Relaxed structures: SrAg5Al7

One point defect at a time was put into SrAg5Al7: Al vacancy (next to 4 Ag, 9 Al and 1 Sr); Ag vacancy (12-fold site); H interstitial. The perfect cell has 26 atoms. Its lattice was held, and the atoms relaxed.

SrAg5Al7 (Cm), relaxed in r2SCAN:
{"group": "Cm", "cell": {"a": 10.706, "b": 9.314, "c": 5.499, "beta": 120.91}, "sites": [["Ag", "2a", 0.211, 0, 0.7106], ["Ag", "4b", 0.2521, 0.2578, 0.5008], ["Ag", "4b", 0.2524, 0.2575, 0.0039], ["Al", "2a", 0.1432, 0.5, 0.6438], ["Al", "2a", 0.265, 0.5, 0.2649], ["Al", "2a", 0.3551, 0, 0.3554], ["Al", "4b", 0.0037, 0.2257, 0.5039], ["Al", "4b", 0.4919, 0.1437, 0.9915], ["Sr", "2a", 0.0002, 0, 0.0002]]}

SrAg5Al7 (Cm), relaxed in PBEsol:
{"group": "Cm", "cell": {"a": 10.622, "b": 9.266, "c": 5.484, "beta": 121.09}, "sites": [["Ag", "2a", 0.2133, 0, 0.7133], ["Ag", "4b", 0.2517, 0.2579, 0.5002], ["Ag", "4b", 0.2517, 0.2579, 0.0033], ["Al", "2a", 0.1428, 0.5, 0.6431], ["Al", "2a", 0.2691, 0.5, 0.2691], ["Al", "2a", 0.3518, 0, 0.3515], ["Al", "4b", 0.004, 0.2188, 0.504], ["Al", "4b", 0.4917, 0.1453, 0.9917], ["Sr", "2a", 0.4997, 0.5, 0.9997]]}

A neutral Al vacancy (next to 4 Ag, 9 Al and 1 Sr) in SrAg5Al7 (Cm), 26-atom cell, relaxed in r2SCAN:
25
Lattice="2.7497 4.6571 -4.593 -2.7497 4.6571 4.593 8.2491 -4.6571 4.593" pbc="T T T"
Sr 2.74 4.657 -4.491
Ag 4.137 2.396 -2.285
Al 8.27 2.129 -0.024
Al 2.737 2.151 -0.039
Al 5.41 3.337 0.041
Al 0.08 3.325 0.083
Al 0.08 5.99 0.083
Al 2.778 4.657 1.217
Al 2.784 0 2.071
Ag 6.87 -2.269 2.247
Al 8.234 0 2.204
Ag 6.87 2.269 2.247
Ag 4.118 -2.264 2.296
Ag 9.606 -2.283 2.282
Ag 1.388 2.261 2.308
Ag 4.118 2.264 2.296
Ag 9.606 2.283 2.282
Ag -0.011 4.657 2.696
Ag 5.52 4.657 2.695
Al 5.495 0 3.246
Al 2.66 1.32 4.634
Al -0.013 2.506 4.554
Al 5.52 2.528 4.569
Sr 2.762 4.657 4.569
Al 5.481 0 5.921

A neutral Al vacancy (next to 4 Ag, 9 Al and 1 Sr) in SrAg5Al7 (Cm), 26-atom cell, relaxed in PBEsol:
25
Lattice="2.7421 4.6328 -4.5483 -2.7421 4.6328 4.5483 8.2263 -4.6328 4.5483" pbc="T T T"
Sr 2.735 4.633 -4.443
Ag 4.126 2.381 -2.27
Al 2.732 2.112 -0.051
Al 8.237 2.056 -0.027
Al 5.425 3.303 0.048
Al 0.06 3.294 0.085
Al 0.06 5.971 0.085
Al 2.762 4.633 1.227
Al 2.758 0 2.037
Ag 6.852 -2.247 2.239
Al 8.232 0 2.161
Ag 6.852 2.247 2.239
Ag 4.106 -2.251 2.265
Ag 9.579 -2.274 2.256
Ag 1.384 2.252 2.278
Ag 4.106 2.251 2.265
Ag 9.579 2.274 2.256
Ag 5.51 4.633 2.647
Ag -0.012 4.633 2.67
Al 5.474 0 3.224
Al -0.01 2.521 4.497
Al 5.495 2.577 4.522
Sr 2.752 4.633 4.529
Al 2.683 1.33 4.596
Al 5.465 0 5.9

A neutral Ag vacancy (12-fold site) in SrAg5Al7 (Cm), 26-atom cell, relaxed in r2SCAN:
25
Lattice="2.7497 4.6571 -4.593 -2.7497 4.6571 4.593 8.2491 -4.6571 4.593" pbc="T T T"
Al 2.806 4.657 -1.371
Al 8.277 2.094 -0.017
Al 2.72 2.181 0.003
Al -0.033 3.335 0.082
Al 5.506 3.321 0.06
Al -0.033 5.98 0.082
Al 2.857 4.657 1.278
Al 2.689 0 2.089
Al 8.317 0 2.149
Ag 4.1 -2.258 2.309
Ag 6.886 -2.224 2.276
Ag 6.886 2.224 2.276
Ag 4.1 2.258 2.309
Ag -1.364 2.385 2.299
Ag 1.359 2.453 2.313
Ag -1.364 6.929 2.299
Ag 1.359 6.862 2.313
Ag 5.524 4.657 2.666
Al 5.466 0 3.258
Al -0.03 2.476 4.596
Al 5.528 2.563 4.576
Sr -2.691 4.657 4.57
Sr 2.696 4.657 4.576
Al 2.757 1.336 4.653
Al 5.421 0 5.888

A neutral Ag vacancy (12-fold site) in SrAg5Al7 (Cm), 26-atom cell, relaxed in PBEsol:
25
Lattice="2.7421 4.6328 -4.5483 -2.7421 4.6328 4.5483 8.2263 -4.6328 4.5483" pbc="T T T"
Al 2.792 4.633 -1.361
Al 8.253 2.024 -0.024
Al 2.714 2.105 -0.004
Al -0.024 3.307 0.092
Al 5.49 3.289 0.065
Al -0.024 5.959 0.092
Al 2.806 4.633 1.291
Al 2.679 0 2.043
Al 8.298 0 2.108
Ag 4.089 -2.244 2.289
Ag 6.87 -2.211 2.257
Ag 4.089 2.244 2.289
Ag 6.87 2.211 2.257
Ag -1.363 2.375 2.277
Ag 1.357 2.432 2.293
Ag 1.357 6.833 2.293
Ag -1.363 6.891 2.277
Ag 5.508 4.633 2.605
Al 5.453 0 3.225
Al -0.028 2.528 4.544
Al 5.511 2.609 4.524
Sr -2.693 4.633 4.531
Sr 2.698 4.633 4.536
Al 2.748 1.343 4.613
Al 5.433 0 5.859

A neutral H interstitial in SrAg5Al7 (Cm), 26-atom cell, relaxed in r2SCAN:
27
Lattice="2.7497 4.6571 -4.593 -2.7497 4.6571 4.593 8.2491 -4.6571 4.593" pbc="T T T"
Ag 4.111 2.408 -2.294
Al 2.726 4.657 -1.318
Sr 5.434 0 0
Al 2.724 2.137 -0.017
Al 8.227 2.083 -0.03
Al 5.499 3.316 0.09
H 2.718 0 0.173
Al 2.744 4.657 1.347
Al 8.227 0 2.134
Al 2.727 0 2.168
Ag 4.095 -2.256 2.277
Ag 6.858 -2.263 2.274
Ag 9.593 -2.254 2.294
Ag 1.361 2.249 2.299
Ag 4.095 2.256 2.277
Ag 6.858 2.263 2.274
Ag 9.593 2.254 2.294
Ag -0.011 4.657 2.448
Ag 5.462 4.657 2.681
Al 5.475 0 3.281
Al 8.199 -1.356 4.634
Al 8.199 1.356 4.634
Al -0.026 2.52 4.576
Al 5.477 2.574 4.563
Sr -2.729 4.657 4.592
Al 2.749 1.342 4.683
Al 5.473 0 5.926

A neutral H interstitial in SrAg5Al7 (Cm), 26-atom cell, relaxed in PBEsol:
27
Lattice="2.7421 4.6328 -4.5483 -2.7421 4.6328 4.5483 8.2263 -4.6328 4.5483" pbc="T T T"
Ag 4.099 2.398 -2.277
Al 2.711 4.633 -1.307
Sr 0.019 0 0.003
Sr 5.421 0 0.007
Al 8.203 2.016 -0.034
Al 2.718 2.095 -0.024
H 2.711 0 0.122
Al 5.486 3.284 0.094
Al 2.731 4.633 1.364
Al 2.719 0 2.145
Al 8.204 0 2.089
Ag 4.084 -2.239 2.257
Ag 6.84 -2.248 2.257
Ag 9.565 -2.244 2.269
Ag 1.357 2.235 2.271
Ag 4.084 2.239 2.257
Ag 6.84 2.248 2.257
Ag 9.565 2.244 2.269
Ag -0.009 4.633 2.448
Ag 5.445 4.633 2.631
Al 5.466 0 3.252
Al -0.024 2.538 4.524
Al 5.461 2.617 4.514
Al 8.177 -1.36 4.597
Al 2.744 1.349 4.642
Al 8.177 1.36 4.597
Al 5.457 0 5.899
